Orthorhombic Hf6Ti6AlIn3 from first principles

This crystal was built from Ti3Al (Pmmn) by making a 1 + 1 superlattice of Ti and Hf (100) planes ({0001} on the underlying hexagonal axes), then replacing 75% of the Al by In in an ordered pattern.

Method
Structure relaxed by r2SCAN in the program VASP. Relaxed separately: PBEsol (GPAW) and the machine-learned potential PET-OMAD-S.

Computing times, on virtual CPUs of a shared Intel Xeon server
Method | k-points | One run
r2SCAN (VASP) | 5×5×5 | not given
PBEsol (GPAW) | 5×5×5 | 4.9 min on 8 CPUs
MS-PBEl (VASP) | 5×5×5 | not given
PET-OMAD-S | n/a | under 1 s on 1 CPU
One run is the wall time to compute the 16-atom cell from scratch, at fixed geometry with those k-points, plus any analysis of its bands, orbitals and charges, which differs between methods.

The density of states is a broadened average over interpolated bands, and can be 20% or more from the value at the Fermi level itself. The k-mesh alone can make changes of about 3% in the density of states, so its trend here is hardly resolved.

Structure
The crystal is orthorhombic (Fmm2). Its primitive cell in POSCAR format:
Hf6Ti6AlIn3
1.0
0 -5.4369 4.9067
0 5.4369 4.9067
-5.8901 0 -4.9067
In Al Hf Ti
3 1 6 6
Direct
0.1715 0.3285 0
0.6715 0.8285 0
0.8264 0.6736 0.5
0.3345 0.1655 0.5
0.42 0.5672 0.5
0.9328 0.08 0.5
0.3026 0.9499 0.7491
0.7992 0.4465 0.7491
0.0535 0.7008 0.2509
0.5501 0.1974 0.2509
0.0819 0.9365 0.0184
0.5635 0.4181 0.9816
0.6976 0.0572 0.7549
0.2019 0.5497 0.7516
0.4428 0.8024 0.2451
0.9503 0.2981 0.2484

Properties
Property | r2SCAN | PBEsol | PET-OMAD-S
Formation energy (eV/atom) | −0.165 | −0.155 | −0.149
Volume per atom (Å³) | 19.64 | 19.14 | 19.14
Bulk modulus (GPa) | n/a | n/a | 107
Density of states within 0.4 eV of E_F (states/eV per atom) | 0.87 | 1.01 | n/a

It has no band gap in r2SCAN, and the states at the Fermi level are mainly Ti d and Hf d.

Stability
At 0 K, PET-OMAD-S finds no imaginary vibration at the zone centre.